Computed properties of Cr3Fe (R-3m)

The starting structure is a calculated one from the Alexandria database (agm004235264).

PBEsol: plane-wave DFT (our DFT code), gave the structure
HSE06: hybrid DFT (our DFT code), at the PBEsol geometry
MACE-MPA-0: machine-learned potential, relaxed for itself
MS1: meta-GGA DFT (VASP), at the PBEsol geometry

Computing times, on virtual CPUs of a shared Intel Xeon server
Method | k-points | One run
PBEsol (our DFT code) | 17×17×17 | 99 s on 2 CPUs
MS1 (VASP) | 17×17×17 | not given
r2SCAN (our DFT code) | 17×17×17 | 51 s on 4 CPUs
OFR2 (VASP) | 17×17×17 | not given
HSE06 (our DFT code) | 16×16×16 | 79 s on 16 CPUs
MACE-MPA-0 | n/a | under 1 s on 1 CPU
PBEsol+DMFT (w2dynamics) | 14×14×14 | not given
One run is the wall time to compute the 4-atom cell from scratch, at fixed geometry with those k-points, plus any analysis of its bands, orbitals and charges, which differs between methods. DMFT's k-points and times are for primitive cells, which can have fewer atoms, and one run covers its bands and all the iterations of its loop.

HSE06 tends to make a metal's bands too wide and its moments too large, so a GGA is often nearer to measurement. MS1 is a meta-GGA “made simple”, with one fitted parameter. The density of states is a broadened average over interpolated bands, and can be 20% or more from the value at the Fermi level itself. The spins were started parallel, and another order may lie lower.

Trigonal, R-3m (No. 166, hexagonal axes), with a = 7.967 Å, c = 2.399 Å
Cr 9d (0, 1/2, 1/2)
Fe 3b (0, 0, 1/2)

At 0 K, PBEsol finds no imaginary vibration at the zone centre. In PBEsol it is unstable against its elements.

Property | Method and value
Formation energy (eV/atom) | PBEsol gives 0.066, MACE-MPA-0 gives 0.092
Spin moment per atom (μB) | PBEsol gives 0.44, HSE06 gives 0.63, MS1 gives 0.49
Volume per atom (Å³) | PBEsol gives 10.99, MACE-MPA-0 gives 11.68
Bulk modulus (GPa) | PBEsol gives 265, MACE-MPA-0 gives 193
Density of states at E_F (states/eV per atom) | PBEsol gives 1.10, HSE06 gives 0.44, MS1 gives 0.84
Shear modulus (GPa) | PBEsol gives 123, MACE-MPA-0 gives 109
Debye temperature from elasticity (K) | PBEsol gives 587, MACE-MPA-0 gives 554
Highest phonon at Γ (cm⁻¹) | PBEsol gives 345, MACE-MPA-0 gives 287

It has no band gap in PBEsol, and the states at the Fermi level are mainly Cr d and Fe d. It has none in HSE06 either. r2SCAN in our DFT code disagrees on the formation energy, giving 0.310 eV/atom. Dynamical mean-field theory (PBEsol+DMFT in w2dynamics; U = 4.5 eV and J = 0.7 eV on Cr d; U = 6.6 eV and J = 0.82 eV on Fe d) describes the paramagnet at 600 K. Such results depend on U and J. The paramagnet is a metal whose quasiparticles are damped, so its mass enhancement is rough. It has a mass enhancement of 1.9 and unscreened d moments of up to 1.0 μB.